Relaxed structures: TiGeO4

Films of TiGeO4 with (010) faces were cut to different thicknesses. Each has the bulk's composition, and bare surfaces. Indices refer to the conventional cell of the ordered crystal (Cmmm). The in-plane lattice was held at the bulk's, and all atoms relaxed.

The (010) surface of TiGeO4 (Cmmm), 16.1 Å film, relaxed in PBEsol:
30
Lattice="2.8912 0 0 0 6.4013 0 0 0 28.3132" pbc="T T F"
O 1.446 3.201 6.433
Ge 0 3.201 7.513
O 0 1.219 7.603
O 0 5.183 7.603
Ti 1.446 0 7.894
O 1.446 3.201 8.93
O 1.446 0 9.729
Ti 1.446 3.201 10.836
O 0 1.903 10.917
O 0 4.498 10.917
Ge 0 0 11.009
O 1.446 0 12.175
O 1.446 3.201 12.917
Ti 1.446 0 14.157
O 0 1.259 14.157
Ge 0 3.201 14.157
O 0 5.142 14.157
O 1.446 3.201 15.396
O 1.446 0 16.139
Ge 0 0 17.304
O 0 1.903 17.396
O 0 4.498 17.396
Ti 1.446 3.201 17.477
O 1.446 0 18.584
O 1.446 3.201 19.383
Ti 1.446 0 20.42
O 0 1.219 20.71
O 0 5.183 20.71
Ge 0 3.201 20.8
O 1.446 3.201 21.88
